Crystal record: K2MgGeS4 (C2)

The starting structure is a calculated one, made by putting other elements into a structure from the Materials Project or the Crystallography Open Database and relaxing it with the learned potential PET-OMat.

Our DFT code relaxed the cell in HSE06, with our DFT code's soft PAW datasets, plane waves to 420 eV, Gaussian smearing of 0.02 eV. That geometry also served for G0W0@PBE (VASP) and the hybrid HISS+SOC (our DFT code). A copy was also relaxed with r2SCAN (our DFT code).

Computing times, on virtual CPUs of a shared AMD EPYC server
Method | k-points | One run
HSE06 (our DFT code) | 5×5×5 | 2.7 min on 2 CPUs
HSE06 (VASP) | 3×3×3 | not given
r2SCAN (our DFT code) | 5×5×5 | 83 s on 1 CPU
rMS-RPBEl (VASP) | 5×5×5 | not given
r2SCAN+D3(BJ) (our DFT code) | 5×5×5 | 38 s on 1 CPU
HISS+SOC (our DFT code) | 3×3×3 | 4.1 min on 2 CPUs
G0W0@PBE (VASP) | 4×4×4 | not given
One run is the wall time to compute the 8-atom cell from scratch, at fixed geometry with those k-points, plus any analysis of its bands, orbitals and charges, which differs between methods. Semilocal runs correct the energies, forces and stresses of HSE06 (VASP) and HISS+SOC (our DFT code) for a coarse k-mesh, and a single run's time leaves them out.

The G0W0@PBE gap is rough, as its basis and k-mesh aren't fully converged. The formation energy's elemental references include the S8 molecule. HISS is a doubly range-separated hybrid on PBE, with exact exchange only at middle range.

Monoclinic, C2 (No. 5), with a = 9.803 Å, b = 8.620 Å, c = 7.035 Å, β = 134.0°
Mg 2a (0, 0.521, 0)
S 4c (0.348, 0.143, 0.128), 4c (0.277, 0.413, 0.429)
K 2a (0, 0.004, 0), 2b (0, 0.265, 1/2)
Ge 2b (0, 0.775, 1/2)

Ge has 4 S at 2.22 Å.

At 0 K, PBEsol in our DFT code finds no imaginary vibration at the zone centre, though the machine-learned potential SevenNet-l3i5 finds it unstable, with imaginary vibration in a supercell of 64 atoms (down to 26i cm⁻¹).

Property | Method and value
Band gap (eV) | HSE06 gives 4.14, G0W0@PBE gives 4.58, r2SCAN gives 3.46, HISS+SOC gives 4.71
Formation energy (eV/atom) | HSE06 gives −1.152, r2SCAN gives −1.240
Volume per atom (Å³) | HSE06 gives 26.71, r2SCAN gives 26.30
Harmonic-mean electron mass (m_e) | r2SCAN gives 1.435, HISS+SOC gives 0.367

In HSE06 the gap is nearly direct; the conduction edge is mainly S s, S p and Ge s.